Relaxed structures: NbW2

Films of NbW2 with (100) faces were cut to different thicknesses. Each has the bulk's composition, and bare surfaces. The in-plane lattice was held at the bulk's, and all atoms relaxed.

NbW2 (Fmmm), relaxed in PBE (Quantum ESPRESSO):
{"group": "Fmmm", "cell": {"a": 3.214, "b": 4.543, "c": 13.707}, "sites": [["Nb", "4a", 0, 0, 0], ["W", "8i", 0, 0, 0.3306]]}

The (100) surface of NbW2 (Fmmm), 4.8 Å film, relaxed in PBE (Quantum ESPRESSO):
9
Lattice="7.22 0.0005 0 -1.4295 4.312 0 0 0 16.2141" pbc="T T F"
Nb -0.715 2.156 6.566
W 2.504 0.83 6.696
W 3.286 3.482 6.696
Nb 0 0 8.107
W 4.492 1.489 8.107
W 1.298 2.823 8.107
W 2.504 0.83 9.518
W 3.286 3.482 9.518
Nb -0.715 2.156 9.648

The (100) surface of NbW2 (Fmmm), 6.4 Å film, relaxed in PBE (Quantum ESPRESSO):
12
Lattice="7.22 0.0005 0 -1.4295 4.312 0 0 0 17.8212" pbc="T T F"
Nb -0.715 2.156 6.514
W 2.456 0.814 6.657
W 3.335 3.498 6.657
Nb 0 0 8.026
W 4.379 1.452 8.105
W 1.412 2.861 8.105
W 2.127 0.705 9.716
W 3.664 3.608 9.716
Nb -0.715 2.156 9.796
W 4.049 1.342 11.164
W 1.741 2.97 11.164
Nb 0 0 11.307

The (100) surface of NbW2 (Fmmm), 8.0 Å film, relaxed in PBE (Quantum ESPRESSO):
15
Lattice="7.22 0.0005 0 -1.4295 4.312 0 0 0 19.4283" pbc="T T F"
Nb -0.715 2.156 6.522
W 2.461 0.816 6.655
W 3.33 3.497 6.655
Nb 0 0 8.041
W 4.374 1.45 8.117
W 1.417 2.863 8.117
W 2.208 0.732 9.714
Nb -0.715 2.156 9.714
W 3.582 3.581 9.714
W 4.374 1.45 11.311
W 1.417 2.863 11.311
Nb 0 0 11.388
W 2.461 0.816 12.773
W 3.33 3.497 12.773
Nb -0.715 2.156 12.906
